Relaxed structures: Co2Ni2GeSi3

In Co2Ni2GeSi3, every Ge atom was replaced by V or Pt. Each began in the structure of Co2Ni2GeSi3, and the atoms and the lattice relaxed within its symmetry.

Co2Ni2GeSi3 (Pm), relaxed in PBE (VASP):
{"group": "Pm", "cell": {"a": 5.273, "b": 3.185, "c": 5.891, "beta": 90.36}, "sites": [["Co", "1a", 0.5106, 0, 0.3117], ["Co", "1b", 0.4979, 0.5, 0.6927], ["Ge", "1b", 0.32, 0.5, 0.072], ["Ni", "1a", 0.9973, 0, 0.1984], ["Ni", "1b", 0.9907, 0.5, 0.799], ["Si", "1a", 0.197, 0, 0.5717], ["Si", "1a", 0.6808, 0, 0.9259], ["Si", "1b", 0.8057, 0.5, 0.4287]]}

Co2Ni2PtSi3 (Pm), held on the lattice of Co2Ni2GeSi3, spin-polarized, relaxed in PBE (VASP):
{"group": "Pm", "cell": {"a": 5.274, "b": 3.184, "c": 5.891, "beta": 90.36}, "sites": [["Co", "1a", 0.5243, 0, 0.3364], ["Co", "1b", 0.5002, 0.5, 0.6736], ["Ni", "1a", 0.9939, 0, 0.2018], ["Ni", "1b", 0.9722, 0.5, 0.7915], ["Pt", "1b", 0.3365, 0.5, 0.0634], ["Si", "1a", 0.1898, 0, 0.5741], ["Si", "1a", 0.6643, 0, 0.9345], ["Si", "1b", 0.8187, 0.5, 0.4246]]}
